Trigonal Cu2Au7 from first principles

Cu2Au7 was modelled from Pd2Au7 (P-31m) by replacing Pd by Cu.

r2SCAN: meta-GGA DFT (VASP), gave the structure
PET-OMAD-S: machine-learned potential, relaxed for itself
rMS-RPBEl: meta-GGA DFT (VASP), relaxed for itself

Computing times, on virtual CPUs of a shared Intel Xeon server
Method | k-points | One run
r2SCAN (VASP) | 7×7×5 | not given
r2SCAN (GPAW) | 7×7×5 | 2.1 min on 8 CPUs
revTPSS (VASP) | 7×7×5 | not given
rMS-RPBEl (VASP) | 7×7×5 | not given
HSE06 (VASP) | 8×8×6 | not given
PET-OMAD-S | n/a | under 1 s on 1 CPU
One run is the wall time to compute the 9-atom cell from scratch, at fixed geometry with those k-points, plus any analysis of its bands, orbitals and charges, which differs between methods. HSE06 (VASP) takes its exact exchange from every second k-point along each axis.

rMS-RPBEl is a regularised meta-GGA “made simple”, meant for molecules on metals. The density of states is a broadened average over interpolated bands, and can be 20% or more from the value at the Fermi level itself.

The crystal is trigonal (P-31m). Its primitive cell in JSON:
{"lattice_angstrom": [[4.9879, 0.0, 0.0], [-2.4939, 4.3196, 0.0], [0.0, 0.0, 6.8573]], "species": ["Cu", "Cu", "Au", "Au", "Au", "Au", "Au", "Au", "Au"], "fractional": [[0.3333, 0.6667, 0.0], [0.6667, 0.3333, 0.0], [0.0, 0.0, 0.0], [0.3414, 0.0, 0.3208], [0.6586, 0.0, 0.6792], [0.0, 0.3414, 0.3208], [0.0, 0.6586, 0.6792], [0.6586, 0.6586, 0.3208], [0.3414, 0.3414, 0.6792]]}

Method | Formation energy (eV/atom) | Volume per atom (Å³) | Bulk modulus (GPa) | Density of states within 0.4 eV of E_F (states/eV per atom)
r2SCAN | −0.008 | 16.42 | n/a | 0.25
PET-OMAD-S | −0.004 | 15.88 | 159 | n/a
rMS-RPBEl | −0.023 | 16.05 | n/a | 0.27

It has no band gap in r2SCAN. It has none in HSE06 either.

At 0 K, PET-OMAD-S finds no imaginary vibration in a supercell of 72 atoms.